Ba3SrCr4O12 (Pmmm)

The starting structure is that of Ba3SrSn4O12 (Pmmm), with Sn replaced by Cr.

Method
VASP relaxed the atoms and the lattice in PBE+U, with PBE PAW potentials (O, Cr_pv, Sr_sv, Ba_sv_GW), a 520 eV cutoff, Gaussian smearing of 0.05 eV, U = 3.7 eV on Cr d and 6×4×2 k-points along the computed cell's own vectors. r2SCAN was run once at that geometry, with no U, from the same starting spins. Its potential for Cr has the 3p shell in the core. The spins are collinear and spin–orbit coupling is left out, so no moment has an orbital part. An atom's moment is the part within a sphere round it, so the atoms' moments needn't add up to the cell's. In a test, such moments on V to Ni lay typically 0.2 to 0.4 μB from measured ordered moments. In a test, a search of spin orders like the one below ended with antiparallel spins for three in four known antiferromagnets, and with parallel ones for seven in eight ferromagnets.

Computing times, on virtual CPUs of a shared Intel Xeon server
Method | k-points | Work | Runs | Total CPU time
PBE+U (VASP) | 6×4×2 | 1 cell of 20 atoms, relaxed | 8 | 8.9 h
r2SCAN (VASP) | 6×4×2 | 1 cell of 20 atoms, fixed geometry | 1 | 6.6 h
A total includes any relaxation, mostly from another method's geometry, and further runs for band edges, spin states, other properties or references, whose cells and meshes can differ.

In a metal, r2SCAN tends to overstate moments. The PBE+U formation energy is against the pure elements, each relaxed by the same method but with no U on Cr. It includes the fitted corrections of Wang et al. (2021) that the Materials Project uses: −0.687 eV for each O and −1.999 eV for each Cr. In a test on known compounds, such values lay typically 0.05 eV per atom from measured enthalpies, and over 0.18 in one case of ten. It doesn't show whether the crystal is stable against other compounds.

Results
Net spin moment of the 20-atom cell: PBE+U gives 8.00 μB, r2SCAN gives 8.00 μB
Formation energy: PBE+U gives −2.528 eV/atom
Volume: PBE+U gives 12.36 Å³ per atom

In PBE+U the state given has parallel spins, and no gap or one of under 0.1 eV. Its spins started with sizes of 4 μB on Cr. The crystal was first relaxed from a start with parallel spins, and two other patterns of signs were then tried at that geometry. The first state is the one given. The nearest other had antiparallel spins that don't cancel, with a net moment of 3.20 μB for this cell, and lay within 1 meV per atom of Cr of it, above or below. So small a difference leaves the true order open. The relaxation kept the symmetry of the atoms and their starting spins. Any distortions of under 0.02 Å were then averaged out.

Structure
The crystal is orthorhombic, Pmmm (No. 47), with a = 3.955 Å, b = 5.587 Å, c = 11.183 Å. These and the sites are of the conventional cell, and the computed one has 20 atoms.

Element | Site | Position | Spin moment in PBE+U (μB) | Spin moment in r2SCAN (μB)
O | 4u | 0, 0.2512, 0.3704 | −0.08 | −0.04
O | 4u | 0, 0.2500, 0.1206 | −0.09 | −0.07
O | 1d | 1/2, 0, 1/2 | −0.14 | −0.05
O | 2t | 1/2, 1/2, 0.2420 | −0.08 | −0.05
O | 1b | 1/2, 0, 0 | −0.07 | −0.02
Cr | 1c | 0, 0, 1/2 | 2.53 | 2.31
Cr | 2r | 0, 1/2, 0.2485 | 2.21 | 2.13
Cr | 1a | 0, 0, 0 | 2.04 | 1.88
Sr | 1f | 1/2, 1/2, 0 | 0.00 | 0.00
Ba | 2s | 1/2, 0, 0.2477 | −0.01 | −0.01
Ba | 1h | 1/2, 1/2, 1/2 | −0.01 | −0.01